Relaxed structures: BN

Films of BN were cut with (10-10) or (11-20) faces. Each has the bulk's composition, and bare surfaces. The in-plane lattice was held at the bulk's, and all atoms relaxed.

The (10-10) surface of BN (P63mc), 13.3 Å film, relaxed in PBE (GPAW):
24
Lattice="2.5532 0 0 0 4.2223 0 0 0 24.802" pbc="T T F"
N 1.277 3.619 6.557
B 1.277 2.237 6.727
N 0 1.553 7.144
B 0 4.195 7.129
B 0 2.133 8.738
N 0 3.692 8.725
N 1.277 1.58 9.436
B 1.277 4.214 9.441
B 1.277 2.115 10.927
N 1.277 3.693 10.932
N 0 1.582 11.658
B 0 4.221 11.664
B 0 2.11 13.138
N 0 3.693 13.144
B 1.277 0.004 13.875
N 1.277 1.582 13.87
B 1.277 2.103 15.361
N 1.277 3.691 15.366
B 0 0.022 16.064
N 0 1.58 16.077
B 0 2.084 17.673
N 0 3.664 17.658
B 1.277 0.125 18.075
N 1.277 1.508 18.245
